Relaxed structures: TlF

Sheets with different numbers of (100) layers were taken from layered TlF, stacked as in the bulk. Each sheet stands free in vacuum, and its atoms and in-plane lattice relaxed.

TlF (Pbcm), relaxed in rev-vdW-DF2 (VASP):
{"group": "Pbcm", "cell": {"a": 6.088, "b": 5.394, "c": 5.248}, "sites": [["F", "4d", 0.1479, 0.0434, 0.25], ["Tl", "4d", 0.2575, 0.5095, 0.25]]}

A sheet of TlF (Pbcm), 1 layer, relaxed in rev-vdW-DF2 (VASP):
8
Lattice="5.2846 0 0 0 5.2839 0 0 0 16.1202" pbc="T T F"
Tl 0.002 1.321 6.478
Tl 2.64 3.963 6.478
F 2.654 1.321 7.18
F 5.273 3.963 7.18
F 0.012 1.321 8.94
F 2.631 3.963 8.94
Tl 2.644 1.321 9.642
Tl 5.283 3.963 9.642

A sheet of TlF (Pbcm), 2 layers, relaxed in rev-vdW-DF2 (VASP):
16
Lattice="5.3225 0 0 0 5.2601 0 0 0 22.2496" pbc="T T F"
Tl 0.032 1.315 6.433
Tl 2.629 3.945 6.433
F 2.81 1.315 7.127
F 5.174 3.945 7.127
F 0.155 1.315 8.898
F 2.506 3.945 8.898
Tl 2.695 1.315 9.594
Tl 5.289 3.945 9.594
Tl 0.034 1.315 12.655
Tl 2.627 3.945 12.655
F 2.816 1.315 13.352
F 5.168 3.945 13.352
F 0.148 1.315 15.122
F 2.513 3.945 15.122
Tl 2.693 1.315 15.817
Tl 5.29 3.945 15.817

A sheet of TlF (Pbcm), 3 layers, relaxed in rev-vdW-DF2 (VASP):
24
Lattice="5.3581 0 0 0 5.2464 0 0 0 28.379" pbc="T T F"
Tl 0.041 1.312 6.449
Tl 2.638 3.935 6.449
F 2.875 1.312 7.137
F 5.162 3.935 7.137
F 0.205 1.312 8.912
F 2.474 3.935 8.912
Tl 2.724 1.312 9.602
Tl 5.314 3.935 9.602
Tl 0.05 1.312 12.614
Tl 2.629 3.935 12.614
F 2.899 1.312 13.296
F 5.139 3.935 13.296
F 0.22 1.312 15.083
F 2.459 3.935 15.083
Tl 2.729 1.312 15.765
Tl 5.308 3.935 15.765
Tl 0.045 1.312 18.777
Tl 2.635 3.935 18.777
F 2.884 1.312 19.467
F 5.153 3.935 19.467
F 0.196 1.312 21.242
F 2.483 3.935 21.242
Tl 2.72 1.312 21.93
Tl 5.317 3.935 21.93
